Relaxed structures: SrCuBiS3

Films of SrCuBiS3 with (010) faces were cut to different thicknesses. Each has the bulk's composition, and bare surfaces. Indices refer to the conventional cell of the ordered crystal (P21/m). The in-plane lattice was held at the bulk's, and all atoms relaxed.

The (010) surface of SrCuBiS3 (P21/m), 3.9 Å film, relaxed in r2SCAN (VASP):
12
Lattice="8.6675 -0.0232 0 -1.8373 8.2714 0 0 0 14.9657" pbc="T T F"
S 7.413 0.888 6.348
S 6.166 4.4 6.417
S 2.785 6.619 6.513
Bi 0.215 5.598 6.831
Cu 5.242 0.578 6.88
Sr 1.521 1.598 7.069
Sr 5.309 6.65 7.897
Bi 6.615 2.65 8.134
Cu 1.589 7.67 8.086
S 4.045 1.629 8.453
S 0.664 3.848 8.548
S -0.583 7.36 8.618

The (010) surface of SrCuBiS3 (P21/m), 3.9 Å film, relaxed in PBEsol (GPAW):
12
Lattice="8.5706 0 0 -1.7949 8.1962 0 0 0 14.9657" pbc="T T F"
S 7.345 0.897 6.336
S 6.117 4.4 6.399
S 2.78 6.568 6.491
Bi 0.212 5.542 6.836
Cu 5.184 0.591 6.885
Sr 1.509 1.576 7.072
Sr 5.267 6.62 7.894
Bi 6.563 2.654 8.13
Cu 1.591 7.605 8.08
S 3.996 1.628 8.474
S 0.659 3.796 8.567
S -0.569 7.299 8.63

The (010) surface of SrCuBiS3 (P21/m), 5.9 Å film, relaxed in r2SCAN (VASP):
18
Lattice="8.6675 -0.0232 0 -1.8373 8.2714 0 0 0 16.9314" pbc="T T F"
S 2.129 7.348 6.196
S 6.267 4.747 6.375
Bi 0.006 5.287 6.491
S 7.452 0.798 6.563
Sr 1.831 1.092 6.589
Cu 5.227 0.73 7.086
S 3.92 2.083 8.466
Bi 6.864 2.565 8.466
S 0.915 3.565 8.466
Sr 5.192 6.643 8.466
S -0.497 7.036 8.466
Cu 1.941 7.336 8.466
Cu 5.227 0.73 9.845
Sr 1.831 1.092 10.342
S 7.452 0.798 10.368
Bi 0.006 5.287 10.441
S 6.267 4.747 10.557
S 2.129 7.348 10.736

The (010) surface of SrCuBiS3 (P21/m), 5.9 Å film, relaxed in PBEsol (GPAW):
18
Lattice="8.5706 0 0 -1.7949 8.1962 0 0 0 16.9314" pbc="T T F"
S 2.119 7.279 6.192
S 6.213 4.704 6.432
Bi 0.059 5.249 6.514
S 7.375 0.803 6.569
Sr 1.792 1.078 6.601
Cu 5.166 0.737 7.088
S 3.862 2.072 8.466
Bi 6.792 2.607 8.466
S 0.948 3.508 8.466
Sr 5.152 6.624 8.466
S -0.483 6.999 8.466
Cu 1.903 7.304 8.466
Cu 5.166 0.737 9.843
Sr 1.792 1.078 10.33
S 7.375 0.803 10.363
Bi 0.059 5.249 10.418
S 6.213 4.704 10.5
S 2.119 7.279 10.739
